Mg2BeHgZn2S6 (C2)

Mg2BeHgZn2S6 was derived from MgHgZnTe3 (Imm2; itself made from ZnTe by substitution) by replacing 50% of the Hg by Be in an ordered pattern, then replacing Te by S.

We optimised the atoms and lattice with plane-wave r2SCAN in our DFT code, keeping the symmetry. We then ran the hybrid HSE06 (VASP) on the result. For comparison we relaxed it with PBEsol (our DFT code).

Computing times, on virtual CPUs of a shared AMD EPYC server
Method | k-points | One run
r2SCAN (our DFT code) | 4×4×4 | 81 s on 1 CPU
PBEsol (our DFT code) | 4×4×4 | 47 s on 1 CPU
r2SCAN+D4 (our DFT code) | 4×4×4 | 56 s on 1 CPU
DD-RSH-CAM (VASP) | 2×2×2 | not given
HSE06 (VASP) | 3×3×3 | not given
One run is the wall time to compute the 12-atom cell from scratch, at fixed geometry with those k-points, plus any analysis of its bands, orbitals and charges, which differs between methods. One run of DD-RSH-CAM (VASP) leaves out the run for its permittivity. Semilocal runs correct the energies, forces and stresses of HSE06 (VASP) for a coarse k-mesh, and a single run's time leaves them out.

Spin-orbit coupling is left out of the properties listed below, though the crystal holds Hg. The formation energy's elemental references include the S8 molecule. The HSE06 k-mesh is coarse, which can put its gap about 0.05 eV off.

The crystal is monoclinic (C2). Its primitive cell in POSCAR format:
Mg2BeHgZn2S6
1.0
0.0144 0 -5.502
5.4955 0 -0.0038
-2.7478 -8.1308 0.0019
Mg Zn S Be Hg
2 2 6 1 1
Direct
0.5 0.3364 0.6727
0 0.8321 0.6642
0 0.1642 0.3285
0.5 0.6612 0.3224
0.7413 0.4931 0.4888
0.2587 0.9957 0.4888
0.7805 0.8047 0.166
0.2195 0.3613 0.166
0.7862 0.2054 0.8463
0.2138 0.641 0.8463
0 0.5041 0.0083
0.5 0.0008 0.0016

Property | r2SCAN | HSE06 | PBEsol
Band gap (eV) | 2.46 | 3.11 | 1.96
Formation energy (eV/atom) | −1.105 | n/a | −0.944
Volume per atom (Å³) | 20.49 | n/a | 20.15
Mean static permittivity | 8.9 | n/a | 9.3
Bulk modulus (GPa) | n/a | n/a | 70
Harmonic-mean electron mass (m_e) | 0.252 | n/a | 0.213

In r2SCAN the gap is direct in this ordered cell; the valence edge is mainly S p.

At 0 K, r2SCAN finds no imaginary vibration at the zone centre.